Relaxed structures: Pt5Al

In Pt5Al, every Pt atom was replaced by Pd or Ag. Each began in the structure of Pt5Al, and the atoms and the lattice relaxed within its symmetry.

Pt5Al (Cmmm), relaxed in PBEsol:
{"group": "Cmmm", "cell": {"a": 3.883, "b": 11.655, "c": 3.904}, "sites": [["Al", "2c", 0, 0.5, 0.5], ["Pt", "2a", 0, 0, 0], ["Pt", "4i", 0, 0.3339, 0], ["Pt", "4j", 0, 0.1593, 0.5]]}

Pt5Al (Cmmm), relaxed in HSE06:
{"group": "Cmmm", "cell": {"a": 3.899, "b": 11.672, "c": 3.903}, "sites": [["Al", "2c", 0, 0.5, 0.5], ["Pt", "2a", 0, 0, 0], ["Pt", "4i", 0, 0.3341, 0], ["Pt", "4j", 0, 0.1576, 0.5]]}

Pd5Al (Cmmm), relaxed in PBEsol:
{"group": "Cmmm", "cell": {"a": 3.85, "b": 11.421, "c": 3.91}, "sites": [["Al", "2c", 0, 0.5, 0.5], ["Pd", "2a", 0, 0, 0], ["Pd", "4i", 0, 0.3357, 0], ["Pd", "4j", 0, 0.163, 0.5]]}

Pd5Al (Cmmm), relaxed in HSE06:
{"group": "Cmmm", "cell": {"a": 3.883, "b": 11.135, "c": 4.066}, "sites": [["Al", "2c", 0, 0.5, 0.5], ["Pd", "2a", 0, 0, 0], ["Pd", "4i", 0, 0.3365, 0], ["Pd", "4j", 0, 0.1602, 0.5]]}

Ag5Al (Cmmm), relaxed in r2SCAN:
{"group": "Cmmm", "cell": {"a": 4.064, "b": 12.096, "c": 4.12}, "sites": [["Ag", "2a", 0, 0, 0], ["Ag", "4i", 0, 0.3352, 0], ["Ag", "4j", 0, 0.1626, 0.5], ["Al", "2c", 0, 0.5, 0.5]]}

Ag5Al (Cmmm), relaxed in PBEsol:
{"group": "Cmmm", "cell": {"a": 4.011, "b": 12.02, "c": 4.075}, "sites": [["Ag", "2a", 0, 0, 0], ["Ag", "4i", 0, 0.3345, 0], ["Ag", "4j", 0, 0.1625, 0.5], ["Al", "2c", 0, 0.5, 0.5]]}

Ag5Al (Cmmm), relaxed in HSE06:
{"group": "Cmmm", "cell": {"a": 4.077, "b": 12.266, "c": 4.132}, "sites": [["Ag", "2a", 0, 0, 0], ["Ag", "4i", 0, 0.335, 0], ["Ag", "4j", 0, 0.1623, 0.5], ["Al", "2c", 0, 0.5, 0.5]]}

Ag5Al (Cmmm), held on the lattice of Pt5Al, relaxed in r2SCAN:
{"group": "Cmmm", "cell": {"a": 3.901, "b": 11.708, "c": 3.923}, "sites": [["Ag", "2a", 0, 0, 0], ["Ag", "4i", 0, 0.3352, 0], ["Ag", "4j", 0, 0.163, 0.5], ["Al", "2c", 0, 0.5, 0.5]]}

Ag5Al (Cmmm), held on the lattice of Pt5Al, relaxed in PBEsol:
{"group": "Cmmm", "cell": {"a": 3.883, "b": 11.655, "c": 3.904}, "sites": [["Ag", "2a", 0, 0, 0], ["Ag", "4i", 0, 0.3348, 0], ["Ag", "4j", 0, 0.1628, 0.5], ["Al", "2c", 0, 0.5, 0.5]]}

Ag5Al (Cmmm), held on the lattice of Pt5Al, relaxed in HSE06:
{"group": "Cmmm", "cell": {"a": 3.9, "b": 11.671, "c": 3.903}, "sites": [["Ag", "2a", 0, 0, 0], ["Ag", "4i", 0, 0.3354, 0], ["Ag", "4j", 0, 0.163, 0.5], ["Al", "2c", 0, 0.5, 0.5]]}
